Relaxed structures from a DFT study of interstitial Cl in Dy2O3 (Ia-3)

They can include metastable forms and reference structures, such as a clean host or a free molecule. Learned potentials proposed many of the starting structures, and made any amorphous part.

A periodic cell (ClDy64O96, charge +1), relaxed in r2SCAN:
161
Lattice="-10.5989 -10.5989 0 -10.5989 0 -10.5989 0 -10.5989 -10.5989" pbc="T T T"
O -12.085 -11.97 -20.171
O -14.857 -14.401 -19.828
O -17.27 -16.946 -19.717
Dy -12.933 -10.606 -18.586
Dy -13.594 -15.898 -18.549
Dy -15.901 -13.247 -18.213
Dy -10.599 -7.949 -18.241
O -17.264 -14.847 -17.399
O -14.536 -11.647 -17.4
O -9.222 -9.536 -17.433
O -16.907 -19.716 -17.297
O -14.867 -17.39 -17.276
O -11.66 -12.129 -17.296
O -19.652 -17.228 -17.015
O -12.142 -9.271 -17.011
O -14.404 -14.525 -16.947
Dy -10.605 -10.703 -16.006
Dy -7.832 -8.262 -15.998
Dy -13.252 -18.206 -15.907
Dy -15.889 -15.888 -15.898
Dy -18.535 -13.584 -15.903
Dy -13.266 -12.912 -15.904
O -14.391 -19.83 -14.86
O -17.382 -17.271 -14.863
O -12.097 -14.515 -14.86
O -9.098 -12 -14.854
O -14.414 -9.223 -14.86
Cl -10.568 -7.979 -14.883
O -9.33 -9.305 -14.668
O -11.83 -6.628 -14.597
O -11.647 -17.389 -14.541
O -16.948 -14.403 -14.525
O -14.849 -12.091 -14.526
O -14.524 -16.944 -14.407
O -19.838 -14.875 -14.427
O -9.233 -14.858 -14.408
O -11.955 -11.616 -14.435
O -6.645 -9.562 -14.415
Dy -15.887 -18.554 -13.594
Dy -10.602 -13.252 -13.601
Dy -18.207 -15.899 -13.259
Dy -12.908 -15.895 -13.259
Dy -13.587 -10.595 -13.26
Dy -2.985 -10.599 -13.252
Dy -8.243 -10.659 -13.23
Dy -12.956 -5.236 -13.23
Dy -10.599 -18.546 -12.925
Dy -15.897 -13.248 -12.912
Dy -5.3 -13.247 -12.911
Dy -10.622 -7.923 -12.443
O -11.97 -20.148 -12.108
O -9.229 -16.945 -12.108
O -14.527 -14.852 -12.102
O -6.663 -11.655 -12.092
O -17.269 -11.644 -12.104
O -11.645 -14.394 -11.979
O -20.15 -12.099 -11.98
O -9.539 -12.103 -11.972
O -11.996 -9.582 -12.022
O -14.858 -9.104 -11.976
O -4.254 -9.104 -11.977
O -6.344 -6.794 -11.977
O -9.211 -6.297 -12.02
O -11.661 -3.786 -11.969
O -12.097 -17.266 -11.661
O -17.398 -14.529 -11.656
O -14.397 -11.967 -11.656
O -6.797 -14.525 -11.645
O -3.805 -11.968 -11.645
O -9.089 -9.243 -11.598
O -12.13 -6.631 -11.566
Dy -7.955 -18.212 -10.614
Dy -15.892 -15.891 -10.612
Dy -10.601 -15.9 -10.614
Dy -5.311 -15.894 -10.599
Dy -13.252 -13.591 -10.612
Dy -18.543 -12.904 -10.614
Dy -7.943 -12.92 -10.588
Dy -10.608 -10.669 -10.561
Dy -15.905 -10.607 -10.613
Dy -5.291 -10.597 -10.601
Dy -13.311 -8.312 -10.553
Dy -2.646 -8.282 -10.615
Dy -7.897 -7.584 -10.56
Dy -10.591 -5.215 -10.553
Dy -13.259 -2.973 -10.587
O -9.115 -14.521 -9.571
O -17.392 -9.229 -9.566
O -6.789 -9.224 -9.557
O -14.417 -6.67 -9.552
O -3.805 -6.668 -9.562
O -12.105 -11.98 -9.544
O -9.091 -3.914 -9.541
O -9.558 -17.394 -9.253
O -1.045 -9.099 -9.253
O -14.854 -14.402 -9.237
O -16.94 -12.098 -9.24
O -6.344 -12.091 -9.23
O -11.638 -9.105 -9.241
O -9.563 -6.789 -9.242
O -11.976 -14.858 -9.108
O -9.228 -11.658 -9.093
O -14.533 -9.559 -9.1
O -3.932 -9.548 -9.12
O -6.667 -6.339 -9.101
O -11.974 -4.231 -9.089
O -9.221 -1.041 -9.112
Dy -10.609 -13.254 -8.3
Dy -5.299 -7.954 -8.304
Dy -15.9 -7.941 -8.307
Dy -10.589 -2.641 -8.301
Dy -8.27 -15.886 -7.985
Dy -18.198 -10.609 -7.972
Dy -7.607 -10.595 -7.95
Dy -2.996 -5.293 -7.965
Dy -12.91 -10.602 -7.938
Dy -8.287 -5.295 -7.937
Dy -10.6 -7.947 -7.613
Dy -5.299 -2.652 -7.615
O -14.523 -11.65 -6.801
O -9.225 -9.55 -6.806
O -1.376 -6.361 -6.807
O -11.975 -6.344 -6.806
O -6.671 -4.254 -6.8
O -9.547 -14.374 -6.689
O -11.645 -12.1 -6.676
O -6.335 -9.104 -6.678
O -4.278 -6.79 -6.689
O -9.552 -3.794 -6.676
O -12.092 -9.226 -6.354
O -9.107 -6.669 -6.354
O -3.801 -3.93 -6.35
O -6.797 -1.372 -6.351
O -6.797 -11.968 -6.348
Dy -10.589 -15.81 -5.384
Dy -2.744 -7.632 -5.376
Dy -13.249 -12.903 -5.304
Dy -10.595 -10.6 -5.308
Dy -5.309 -10.604 -5.301
Dy -7.948 -8.288 -5.308
Dy -10.604 -5.295 -5.309
Dy -5.31 -5.289 -5.299
Dy -7.944 -2.998 -5.304
Dy -5.284 -0.015 -5.3
O -9.102 -11.977 -4.262
O -6.805 -6.667 -4.26
O -1.499 -3.905 -4.255
O -9.552 -9.104 -3.941
O -6.344 -3.798 -3.928
O -4.251 -1.504 -3.928
O -11.965 -11.64 -3.809
O -6.674 -9.549 -3.808
O -3.947 -6.336 -3.811
Dy -10.596 -13.243 -3
Dy -5.311 -7.942 -2.993
Dy -8.291 -10.599 -2.661
Dy -7.614 -5.298 -2.653
O -3.939 -4.239 -1.492
O -6.345 -6.791 -1.377
O -9.101 -9.228 -1.062
Dy -10.596 -10.593 -0.015

A periodic cell (ClDy64O96, atomic moments summing to 0.9 μB), relaxed in r2SCAN:
161
Lattice="-10.5989 -10.5989 0 -10.5989 0 -10.5989 0 -10.5989 -10.5989" pbc="T T T"
O -12.103 -11.995 -20.157
O -14.861 -14.423 -19.833
O -17.33 -16.949 -19.707
Dy -13.58 -15.999 -18.597
Dy -12.903 -10.62 -18.551
Dy -15.893 -13.261 -18.21
Dy -10.608 -7.959 -18.221
O -17.283 -14.847 -17.404
O -14.535 -11.644 -17.398
O -9.238 -9.568 -17.422
O -16.964 -19.734 -17.272
O -14.887 -17.42 -17.271
O -11.648 -12.124 -17.271
O -19.711 -17.279 -16.958
O -14.398 -14.537 -16.961
O -12.104 -9.242 -16.958
Dy -15.903 -15.878 -15.928
Dy -18.555 -13.577 -15.913
Dy -13.266 -12.912 -15.897
Dy -10.609 -10.608 -15.915
Dy -7.958 -8.295 -15.918
Dy -13.306 -18.168 -15.815
Dy -10.605 -15.866 -15.835
O -17.398 -17.27 -14.884
O -9.119 -11.99 -14.881
O -14.414 -9.222 -14.855
O -14.415 -19.85 -14.839
O -12.104 -14.5 -14.815
O -9.549 -9.129 -14.564
O -11.633 -6.817 -14.581
O -11.643 -17.387 -14.465
O -16.943 -14.379 -14.543
O -14.858 -12.066 -14.528
O -14.528 -16.912 -14.404
O -19.828 -14.861 -14.413
O -9.227 -14.821 -14.367
O -11.977 -11.62 -14.403
O -6.675 -9.553 -14.41
Dy -15.863 -18.556 -13.664
Dy -10.616 -13.226 -13.576
Dy -18.193 -15.866 -13.278
Dy -8.274 -10.651 -13.297
Dy -12.934 -5.317 -13.295
Dy -12.905 -15.878 -13.221
Dy -13.577 -10.557 -13.226
Dy -3.001 -10.621 -13.247
Dy -10.614 -18.559 -12.883
Dy -5.305 -13.27 -12.919
Dy -15.894 -13.217 -12.914
Dy -10.572 -7.96 -12.948
O -11.994 -20.17 -12.088
O -9.243 -16.95 -12.094
O -14.506 -14.797 -12.102
O -6.653 -11.653 -12.101
O -17.285 -11.645 -12.077
O -11.94 -9.534 -12.055
O -6.152 -6.684 -12.104
O -9.148 -6.408 -12.085
O -11.638 -14.394 -11.958
O -20.158 -12.129 -11.961
O -9.552 -12.09 -11.969
O -14.848 -9.075 -11.959
O -4.301 -9.115 -11.969
O -11.647 -3.867 -11.952
O -12.105 -6.699 -11.814
O -17.385 -14.515 -11.657
O -6.828 -14.519 -11.671
O -3.782 -12.004 -11.661
O -9.022 -9.27 -11.738
O -12.108 -17.27 -11.623
O -14.4 -11.944 -11.644
Dy -7.577 -7.792 -10.96
Dy -7.974 -18.214 -10.6
Dy -10.606 -15.894 -10.593
Dy -5.354 -15.896 -10.601
Dy -15.857 -15.844 -10.604
Dy -13.231 -13.558 -10.602
Dy -18.556 -12.949 -10.595
Dy -7.95 -12.904 -10.602
Dy -5.247 -10.672 -10.575
Dy -15.892 -10.576 -10.603
Dy -10.562 -10.572 -10.592
Dy -2.658 -8.299 -10.6
Dy -10.729 -5.387 -10.599
Dy -13.264 -3.019 -10.601
Dy -10.61 -0.029 -10.597
Dy -13.204 -8.194 -10.518
O -9.106 -14.52 -9.557
O -12.073 -11.956 -9.561
O -6.706 -9.271 -9.603
O -17.42 -9.241 -9.555
O -14.574 -6.69 -9.602
O -3.784 -6.663 -9.559
O -9.115 -4.055 -9.528
O -9.581 -17.394 -9.233
O -14.827 -14.373 -9.224
O -16.95 -12.115 -9.23
O -6.35 -12.11 -9.22
O -1.043 -9.125 -9.237
Cl -9.281 -7.388 -9.24
O -6.622 -6.347 -9.193
O -11.967 -14.834 -9.099
O -9.215 -11.64 -9.107
O -14.533 -9.551 -9.085
O -3.905 -9.561 -9.099
O -11.65 -9.187 -9.146
O -11.893 -6.776 -9.103
O -11.992 -4.219 -9.094
O -9.234 -1.1 -9.103
Dy -10.592 -13.238 -8.293
Dy -15.942 -7.956 -8.301
Dy -5.285 -7.944 -8.308
Dy -10.598 -2.683 -8.277
Dy -8.31 -15.897 -7.954
Dy -18.219 -10.622 -7.958
Dy -7.632 -10.569 -7.952
Dy -2.982 -5.295 -7.954
Dy -12.938 -10.636 -7.945
Dy -8.204 -5.281 -7.897
Dy -5.292 -2.647 -7.61
Dy -10.879 -7.941 -7.38
O -14.542 -11.666 -6.788
O -1.376 -6.351 -6.817
O -6.654 -4.263 -6.801
O -9.56 -14.394 -6.674
O -11.661 -12.111 -6.664
O -9.282 -9.585 -6.746
O -6.378 -9.076 -6.691
O -4.256 -6.796 -6.685
O -9.519 -3.815 -6.66
O -12.08 -6.25 -6.542
O -6.814 -11.952 -6.358
O -9.176 -6.664 -6.354
O -12.2 -9.268 -6.257
O -3.806 -3.939 -6.34
O -6.8 -1.389 -6.344
Dy -10.601 -15.907 -5.318
Dy -13.256 -12.925 -5.291
Dy -10.607 -10.638 -5.269
Dy -5.309 -10.587 -5.309
Dy -7.994 -8.3 -5.307
Dy -2.652 -7.624 -5.319
Dy -5.293 -5.321 -5.293
Dy -7.947 -2.991 -5.284
Dy -5.309 -0.015 -5.309
O -6.82 -6.673 -4.277
O -1.493 -3.939 -4.264
O -9.119 -11.988 -4.234
O -9.582 -9.116 -3.911
O -6.342 -3.817 -3.937
O -4.268 -1.508 -3.933
O -11.985 -11.685 -3.773
O -6.694 -9.557 -3.811
O -3.943 -6.364 -3.825
Dy -10.603 -13.282 -2.976
Dy -5.312 -7.959 -2.985
Dy -7.625 -5.31 -2.652
Dy -8.299 -10.609 -2.638
O -3.945 -4.275 -1.508
O -6.382 -6.802 -1.384
O -9.118 -9.251 -1.034

A periodic cell (ClDy32O48, charge -1), relaxed in r2SCAN:
81
Lattice="0 0 -10.5989 0 10.5989 0 10.5989 0 0" pbc="T T T"
Dy 2.68 8.242 -10.586
Dy 0.035 10.564 -10.589
O 4.053 1.398 -9.709
O 6.809 3.899 -9.556
O 1.532 6.629 -9.581
O 9.145 9.206 -9.555
O 9.399 1.504 -9.181
O 0.91 3.986 -9.155
O 6.365 6.762 -9.224
O 4.314 9.053 -9.217
O 6.698 0.975 -9.093
Cl 1.5 1.433 -9.124
O 3.92 4.232 -9.126
O 9.225 6.322 -9.112
O 1.443 9.332 -9.053
Dy 5.329 2.592 -8.331
Dy 0.022 7.892 -8.27
Dy 2.294 5.26 -7.964
Dy 7.628 5.262 -7.951
Dy 3.079 10.499 -7.923
Dy 8.311 10.57 -7.945
Dy 5.335 7.892 -7.59
Dy 10.566 2.636 -7.546
O 9.221 4.259 -6.762
O 3.954 6.299 -6.789
O 6.695 9.502 -6.787
O 4.301 1.431 -6.704
O 6.368 3.767 -6.672
O 1.069 6.741 -6.658
O 9.563 9.049 -6.656
O 1.472 0.841 -6.571
O 9.124 1.34 -6.311
O 1.499 3.851 -6.324
O 6.823 6.625 -6.338
O 3.862 9.153 -6.298
Dy 2.661 2.225 -5.296
Dy 7.961 2.966 -5.29
Dy 5.313 5.244 -5.312
Dy 0.026 5.258 -5.279
Dy 2.673 7.559 -5.295
Dy 7.979 8.241 -5.293
Dy 0.021 10.546 -5.261
Dy 5.345 10.556 -5.299
O 6.831 1.332 -4.259
O 3.836 3.885 -4.258
O 9.134 6.626 -4.253
O 1.513 9.155 -4.235
O 1.043 1.463 -3.928
O 9.57 3.77 -3.929
O 4.287 6.754 -3.932
O 6.372 9.065 -3.93
O 3.967 1 -3.815
O 6.694 4.218 -3.801
O 1.401 6.297 -3.794
O 9.24 9.473 -3.765
Dy 5.331 2.604 -2.997
Dy 0.027 7.909 -2.975
Dy 3.035 5.266 -2.664
Dy 2.355 10.551 -2.664
Dy 8.31 5.263 -2.646
Dy 7.65 10.556 -2.648
Dy 0.039 2.61 -2.314
Dy 5.333 7.909 -2.315
O 9.274 1.001 -1.479
O 1.408 4.244 -1.501
O 6.695 6.303 -1.49
O 3.969 9.494 -1.508
O 6.389 1.443 -1.401
O 4.327 3.793 -1.404
O 9.541 6.792 -1.386
O 1.07 9.077 -1.351
O 1.574 1.375 -1.226
O 9.118 3.9 -1.062
O 3.838 6.627 -1.055
O 6.86 9.171 -1.083
Dy 2.703 3.01 -0.059
Dy 7.961 2.285 -0.005
Dy 0.015 5.296 -0.006
Dy 5.326 5.276 0
Dy 7.977 7.581 0.001
Dy 5.364 10.55 -0.01

A periodic cell (ClDy32O48, charge -1), relaxed in r2SCAN:
81
Lattice="0 0 -10.5989 0 10.5989 0 10.5989 0 0" pbc="T T T"
Dy 0.017 5.244 -10.58
Dy 5.283 5.259 -10.594
Dy 5.239 10.597 -10.597
Dy 7.889 7.479 -10.472
O 6.787 3.903 -9.551
O 3.755 1.375 -9.51
O 1.51 6.65 -9.538
O 9.067 9.158 -9.412
O 9.531 1.457 -9.274
O 1.086 3.754 -9.213
O 4.156 9.096 -9.181
O 6.643 1.053 -9.108
O 3.921 4.233 -9.103
O 9.229 6.276 -9.057
O 6.267 6.683 -9.144
O 1.315 9.557 -9.147
Dy 5.284 2.632 -8.282
Dy 10.59 7.934 -8.291
Dy 2.946 10.588 -7.972
Dy 8.259 10.587 -7.959
Dy 2.316 5.288 -7.95
Dy 7.571 5.273 -7.92
Dy 10.58 2.641 -7.649
Dy 5.27 7.95 -7.621
O 1.378 1.103 -6.858
O 9.224 4.256 -6.803
O 3.927 6.335 -6.786
O 6.638 9.55 -6.784
O 4.234 1.481 -6.674
O 6.32 3.811 -6.671
O 1.058 6.791 -6.666
O 9.562 9.082 -6.694
O 9.097 1.395 -6.387
O 1.476 3.935 -6.352
O 6.788 6.681 -6.323
O 3.769 9.22 -6.337
Dy 0.035 0.005 -5.391
Dy 2.637 2.327 -5.322
Dy 7.955 3.027 -5.337
Dy 5.313 5.33 -5.275
Dy 10.597 5.306 -5.32
Dy 2.662 7.585 -5.294
Dy 7.952 8.341 -5.302
Dy 5.237 10.585 -5.31
O 6.713 1.456 -4.399
O 3.795 3.94 -4.262
O 9.114 6.715 -4.271
O 1.492 9.214 -4.288
O 9.181 9.767 -4.082
O 1.053 1.509 -3.967
O 9.557 3.813 -3.944
O 4.266 6.8 -3.909
O 3.91 1.065 -3.817
O 6.676 4.261 -3.809
O 1.394 6.306 -3.825
O 6.35 9.185 -3.841
Dy 5.269 2.676 -3.021
Dy 0.034 7.928 -3.037
Dy 7.629 0.221 -2.86
Dy 2.295 10.594 -2.669
Dy 2.994 5.303 -2.64
Dy 8.341 5.293 -2.627
Dy 0.029 2.672 -2.333
Dy 5.319 7.965 -2.223
O 9.201 1.207 -1.583
Cl 8.853 9.035 -1.577
O 1.41 4.228 -1.482
O 6.711 6.277 -1.461
O 3.897 9.575 -1.531
O 6.327 1.449 -1.429
O 4.251 3.773 -1.376
O 9.753 6.553 -1.433
O 1.138 9.071 -1.42
O 1.462 1.336 -1.054
O 9.101 3.908 -1.018
O 3.807 6.654 -1.036
O 6.384 8.936 -0.551
Dy 10.509 10.512 -0.08
Dy 7.935 2.297 -0.024
Dy 2.634 2.95 0.001
Dy 2.641 8.276 -0.004

A periodic cell (ClDy64O96, charge +1), relaxed in r2SCAN:
161
Lattice="-10.5989 -10.5989 0 -10.5989 0 -10.5989 0 -10.5989 -10.5989" pbc="T T T"
O -12.094 -11.959 -20.147
O -14.846 -14.383 -19.826
O -17.274 -16.911 -19.699
Dy -13.581 -15.881 -18.557
Dy -12.91 -10.608 -18.532
Dy -15.897 -13.238 -18.21
Dy -10.615 -7.929 -18.191
O -17.27 -14.841 -17.392
O -14.531 -11.636 -17.378
O -9.265 -9.519 -17.374
O -16.953 -19.658 -17.263
O -14.835 -17.378 -17.272
O -11.644 -12.092 -17.26
O -19.727 -17.247 -16.94
O -14.4 -14.515 -16.949
O -12.118 -9.212 -16.939
Dy -15.9 -21.166 -15.893
Dy -13.223 -18.198 -15.925
Dy -15.885 -15.883 -15.908
Dy -18.548 -13.582 -15.901
Dy -13.253 -12.904 -15.896
Dy -15.907 -10.604 -15.881
Dy -10.624 -10.58 -15.885
Dy -7.984 -8.276 -15.906
O -14.381 -19.826 -14.871
O -17.393 -17.269 -14.911
O -12.067 -14.524 -14.892
O -9.123 -11.962 -14.861
O -14.414 -9.222 -14.847
O -11.609 -17.402 -14.556
O -16.954 -14.413 -14.515
O -14.873 -12.111 -14.508
O -9.57 -9.094 -14.52
O -11.657 -6.78 -14.53
O -14.515 -16.949 -14.404
O -9.221 -14.85 -14.417
O -19.847 -14.848 -14.419
O -11.987 -11.642 -14.394
O -6.696 -9.564 -14.429
Dy -15.901 -18.596 -13.699
Dy -10.588 -13.241 -13.613
Dy -18.269 -15.946 -13.324
Dy -12.85 -15.912 -13.306
Dy -8.308 -10.596 -13.255
Dy -13.6 -10.585 -13.244
Dy -2.984 -10.582 -13.249
Dy -12.913 -5.28 -13.24
Dy -10.58 -18.547 -12.916
Dy -15.893 -13.262 -12.901
Dy -5.303 -13.226 -12.901
Dy -10.629 -7.945 -12.913
O -11.955 -20.157 -12.093
O -9.237 -16.931 -12.098
O -14.49 -14.943 -12.132
O -17.267 -11.663 -12.059
O -6.678 -11.618 -12.096
O -11.987 -9.546 -12.091
O -6.455 -6.952 -12.109
O -9.256 -6.353 -12.111
O -11.612 -14.413 -12.001
O -20.162 -12.076 -11.959
O -9.56 -12.094 -11.977
O -14.855 -9.087 -11.961
O -4.258 -9 -11.959
O -11.642 -3.783 -11.971
O -12.108 -17.282 -11.654
O -17.571 -14.558 -11.713
O -14.394 -11.971 -11.653
O -9.126 -9.234 -11.653
O -6.8 -14.507 -11.644
O -3.802 -11.928 -11.641
O -12.101 -6.65 -11.639
Dy -5.072 -5.877 -10.912
Dy -13.162 -13.551 -10.676
Dy -10.597 -21.188 -10.591
Dy -7.948 -18.179 -10.597
Dy -10.604 -15.909 -10.595
Dy -5.3 -15.873 -10.598
Dy -7.955 -12.898 -10.601
Dy -15.897 -10.565 -10.571
Dy -10.602 -10.59 -10.607
Dy -5.312 -10.576 -10.602
Dy -13.248 -8.27 -10.595
Dy -2.576 -8.346 -10.584
Dy -7.992 -7.64 -10.61
Dy -10.592 -5.276 -10.609
Dy -13.249 -2.969 -10.599
Dy -18.613 -12.807 -10.549
Cl -16.283 -14.205 -10.203
O -9.123 -14.521 -9.557
O -12.087 -11.96 -9.57
O -17.393 -9.172 -9.554
O -14.405 -6.648 -9.555
O -9.099 -3.893 -9.556
O -6.804 -9.226 -9.54
O -3.69 -6.716 -9.498
O -9.566 -17.387 -9.219
O -6.341 -12.082 -9.234
O -11.63 -9.088 -9.231
O -1.019 -9.119 -9.203
O -9.524 -6.77 -9.238
O -6.563 -6.392 -9.24
O -12.011 -14.836 -9.121
O -14.777 -14.137 -9.132
O -16.946 -11.908 -9.099
O -9.231 -11.638 -9.102
O -3.922 -9.561 -9.098
O -14.517 -9.527 -9.093
O -11.966 -4.239 -9.111
O -9.239 -1.012 -9.081
Dy -10.603 -13.237 -8.292
Dy -5.289 -7.983 -8.252
Dy -15.894 -7.916 -8.291
Dy -10.606 -2.649 -8.281
Dy -12.898 -10.578 -7.951
Dy -8.217 -5.28 -8.007
Dy -8.297 -15.882 -7.947
Dy -7.611 -10.602 -7.946
Dy -18.219 -10.518 -7.924
Dy -2.982 -5.288 -7.891
Dy -10.574 -7.934 -7.623
Dy -5.35 -2.529 -7.472
O -14.515 -11.589 -6.755
O -9.218 -9.541 -6.794
O -11.951 -6.337 -6.814
O -1.399 -6.318 -6.79
O -6.661 -4.23 -6.787
O -9.561 -14.385 -6.673
O -11.644 -12.08 -6.674
O -6.34 -9.104 -6.657
O -4.266 -6.774 -6.657
O -9.523 -3.811 -6.702
O -12.073 -9.214 -6.354
O -9.05 -6.655 -6.389
O -6.798 -11.967 -6.342
O -3.812 -3.891 -6.329
O -6.829 -1.321 -6.283
Dy -10.619 -15.874 -5.3
Dy -13.242 -12.876 -5.283
Dy -10.585 -10.587 -5.304
Dy -7.943 -8.279 -5.296
Dy -2.667 -7.602 -5.278
Dy -10.56 -5.298 -5.34
Dy -5.306 -5.282 -5.276
Dy -7.968 -2.989 -5.288
O -9.097 -11.964 -4.243
O -6.798 -6.659 -4.246
O -1.503 -3.904 -4.247
O -9.54 -9.1 -3.925
O -6.348 -3.781 -3.921
O -4.257 -1.47 -3.917
O -11.969 -11.618 -3.795
O -6.669 -9.547 -3.789
O -3.934 -6.332 -3.792
Dy -10.603 -13.232 -2.99
Dy -5.305 -7.935 -2.977
Dy -8.278 -10.591 -2.645
Dy -7.608 -5.283 -2.643
O -3.928 -4.224 -1.497
O -6.347 -6.773 -1.369
O -9.094 -9.217 -1.042

A periodic cell (ClDy32O48, charge +1), relaxed in r2SCAN:
81
Lattice="0 0 -10.5989 0 10.5989 0 10.5989 0 0" pbc="T T T"
Dy 7.887 2.254 -10.551
Dy 7.93 7.631 -10.593
Dy 10.447 5.284 -10.454
Dy 10.594 10.573 -10.501
O 3.744 1.39 -9.591
O 6.777 3.916 -9.548
O 1.441 6.653 -9.535
O 9.094 9.224 -9.522
O 9.53 1.494 -9.19
O 1.037 3.779 -9.245
O 6.333 6.791 -9.241
O 4.228 9.098 -9.237
O 6.612 1.021 -9.068
O 3.909 4.252 -9.138
O 9.183 6.372 -9.056
O 1.372 9.53 -9.068
Dy 5.269 2.657 -8.293
Dy 10.589 7.949 -8.272
Dy 2.987 0.009 -7.953
Dy 2.316 5.304 -7.961
Dy 7.583 5.301 -7.949
Dy 8.264 10.593 -7.926
Dy 10.595 2.647 -7.595
Dy 5.307 7.966 -7.629
O 1.374 1.054 -6.812
O 9.237 4.29 -6.792
O 3.942 6.359 -6.833
O 6.671 9.55 -6.775
O 4.236 1.518 -6.678
O 6.345 3.793 -6.697
O 1.057 6.806 -6.674
O 9.528 9.073 -6.666
O 6.817 6.679 -6.363
O 3.825 9.267 -6.372
O 9.102 1.366 -6.343
O 1.497 3.944 -6.348
Dy 5.337 5.306 -5.351
Dy 0.018 10.544 -5.36
Dy 5.296 0.019 -5.321
Dy 2.638 2.318 -5.298
Dy 7.93 2.984 -5.346
Dy 0.029 5.351 -5.345
Dy 2.684 7.659 -5.337
Dy 7.947 8.277 -5.286
O 6.809 1.38 -4.255
O 3.852 3.945 -4.316
O 1.521 9.263 -4.258
O 9.146 6.661 -4.226
O 1.006 1.418 -3.971
O 9.576 3.71 -3.967
O 4.354 6.847 -3.989
O 6.328 9.101 -3.941
O 3.919 1.068 -3.808
O 6.705 4.263 -3.828
O 1.501 6.529 -3.837
O 9.231 9.596 -3.791
Dy 5.308 2.661 -3.011
Dy 0.029 7.975 -2.967
Dy 3.185 5.429 -2.768
Dy 2.314 0.006 -2.659
Dy 7.508 10.535 -2.651
Cl 0.623 4.427 -2.628
Dy 8.307 5.276 -2.62
Dy 10.258 2.139 -2.442
Dy 5.317 7.968 -2.293
O 6.695 6.329 -1.509
O 3.906 9.561 -1.5
O 6.293 1.482 -1.376
O 4.224 3.82 -1.416
O 9.059 0.782 -1.336
O 1.596 4.888 -1.271
O 9.546 6.778 -1.326
O 1.05 9.147 -1.349
O 1.342 1.496 -1.121
O 3.875 6.712 -1.054
O 9.054 3.795 -1.044
O 6.742 9.206 -1.02
Dy 2.653 2.999 -0.002
Dy 5.313 5.295 -0.014
Dy 2.633 8.254 -0.003
Dy 5.254 10.592 -0.001

A periodic cell (ClDy32O48, charge +1), relaxed in r2SCAN:
81
Lattice="0 0 -10.5989 0 10.5989 0 10.5989 0 0" pbc="T T T"
Dy 7.921 2.332 -10.586
Dy 5.31 5.293 -10.585
Dy 7.944 7.615 -10.582
Dy 2.643 8.279 -10.591
Dy 5.274 10.585 -10.59
Dy 0.082 0.006 -10.516
Dy 2.689 3.031 -10.526
Dy 10.597 5.334 -10.507
O 3.782 1.363 -9.559
O 6.816 3.914 -9.569
O 9.12 9.252 -9.562
O 1.505 6.702 -9.488
O 9.534 1.519 -9.253
O 1.056 3.808 -9.18
O 6.339 6.784 -9.222
O 4.233 9.093 -9.227
O 6.674 1.055 -9.127
O 3.944 4.256 -9.068
O 1.371 9.559 -9.097
O 9.213 6.382 -9.049
Dy 5.3 2.631 -8.289
Dy 10.592 7.971 -8.259
Dy 8.271 10.595 -7.951
Dy 2.309 5.305 -7.916
Dy 7.594 5.298 -7.943
Dy 2.969 10.586 -7.947
Dy 10.579 2.651 -7.595
Dy 5.266 7.922 -7.617
O 1.337 1.028 -6.791
O 9.192 4.244 -6.789
O 3.908 6.332 -6.756
O 6.649 9.519 -6.835
O 4.244 1.467 -6.715
O 6.313 3.795 -6.68
O 9.547 9.124 -6.651
O 1.019 6.801 -6.646
O 9.072 1.369 -6.351
O 6.773 6.64 -6.35
O 3.736 9.192 -6.373
O 1.468 3.932 -6.326
Dy 2.672 2.308 -5.353
Dy 5.226 10.559 -5.362
Dy 10.543 0.033 -5.252
Dy 7.883 2.963 -5.327
Dy 5.293 5.292 -5.292
Dy 10.566 5.33 -5.341
Dy 2.617 7.607 -5.278
Dy 7.932 8.248 -5.336
O 6.659 1.325 -4.364
O 3.778 3.915 -4.237
O 9.073 6.639 -4.232
O 1.44 9.228 -4.228
O 6.234 8.985 -4.005
O 1.132 1.563 -3.946
O 9.562 3.769 -3.946
O 4.238 6.795 -3.929
O 3.905 1.006 -3.827
O 6.675 4.218 -3.793
O 1.343 6.287 -3.772
O 9.125 9.501 -3.795
Dy 5.273 2.613 -3.009
Dy 10.558 7.943 -2.964
Dy 7.322 10.393 -2.761
Dy 2.284 0.009 -2.655
Cl 9.009 1.714 -2.702
Dy 8.294 5.272 -2.613
Dy 3.079 5.356 -2.64
Dy 0.478 3.055 -2.436
Dy 5.254 7.896 -2.277
O 6.677 6.305 -1.486
O 3.902 9.557 -1.503
O 9 0.599 -1.387
O 6.321 1.446 -1.398
O 4.28 3.794 -1.359
O 1.031 9.128 -1.35
O 1.545 4.501 -1.321
O 9.537 6.786 -1.341
O 1.413 1.495 -1.093
O 9.272 3.901 -1.031
O 3.834 6.684 -1.008
O 6.705 9.152 -1.035
